Relaxed structures: Sb2SeTe2

One point defect at a time was put into a sheet of Sb2SeTe2: Se vacancy; Sb-on-Se antisite; Sb vacancy (next to 3 Se and 3 Te). The perfect cell has 35 atoms. Its lattice was held, and the atoms relaxed.

A neutral Se vacancy in a sheet of Sb2SeTe2, 35-atom cell, relaxed in PBEsol (VASP):
34
Lattice="10.3882 -3.5986 0 -2.0776 10.7957 0 0 0 20.2452" pbc="T T F"
Te 6.278 -1.224 6.516
Te -0.017 2.39 6.507
Te 4.156 2.418 6.507
Te 2.076 6.049 6.516
Te 6.189 5.971 6.516
Te 0.016 9.586 6.507
Te 8.311 2.399 6.552
Sb 2.078 1.2 8.206
Sb 8.33 -2.413 8.252
Sb 6.257 1.166 8.294
Sb 0.017 4.835 8.294
Sb 4.134 4.789 8.252
Sb 8.27 4.794 8.294
Sb 2.08 8.42 8.252
Te 0.023 -0.001 10.267
Te 4.144 0.02 10.267
Te 8.326 -0.022 10.285
Te 2.066 3.579 10.267
Te 6.206 3.596 10.285
Te 0.011 7.222 10.285
Te 4.155 7.197 10.274
Sb 6.206 -1.193 12.282
Sb 0.056 2.367 12.3
Sb 4.099 2.367 12.3
Sb 8.311 2.399 12.255
Sb 2.086 5.971 12.282
Sb 6.252 6.018 12.282
Sb 0 9.66 12.3
Se 8.34 -2.373 13.693
Se 6.205 1.235 13.688
Se -0.016 4.756 13.688
Se 4.163 4.759 13.693
Se 8.355 4.805 13.688
Se 2.04 8.409 13.693

A neutral Sb-on-Se antisite in a sheet of Sb2SeTe2, 35-atom cell, spin-polarized, relaxed in PBEsol (VASP):
35
Lattice="10.3882 -3.5986 0 -2.0776 10.7957 0 0 0 20.2452" pbc="T T F"
Te 6.253 -1.192 6.491
Te -0.002 2.386 6.486
Te 4.145 2.407 6.486
Te 8.311 2.399 6.526
Te 2.061 6.012 6.491
Te 6.229 5.976 6.491
Te 0.012 9.601 6.486
Sb 8.331 -2.405 8.222
Sb 2.078 1.2 8.209
Sb 4.14 4.783 8.222
Sb 2.072 8.417 8.222
Sb 6.25 1.183 8.285
Sb 0.006 4.821 8.285
Sb 8.288 4.792 8.285
Te 8.289 -0.013 10.211
Te 6.232 3.624 10.211
Te 0.022 7.185 10.211
Te 0.015 0.016 10.26
Te 4.134 0.005 10.26
Te 2.084 3.578 10.26
Te 4.155 7.197 10.261
Sb 6.222 -1.195 12.241
Sb 8.311 2.399 12.224
Sb 2.079 5.986 12.241
Sb 6.242 6.005 12.241
Sb 0.034 2.385 12.366
Sb 4.126 2.376 12.366
Sb -0.005 9.633 12.366
Se 8.309 -2.408 13.71
Se 6.255 1.224 13.71
Se -0.032 4.805 13.71
Se 4.149 4.804 13.71
Se 8.32 4.767 13.71
Se 2.086 8.4 13.71
Sb 2.078 1.2 14.101
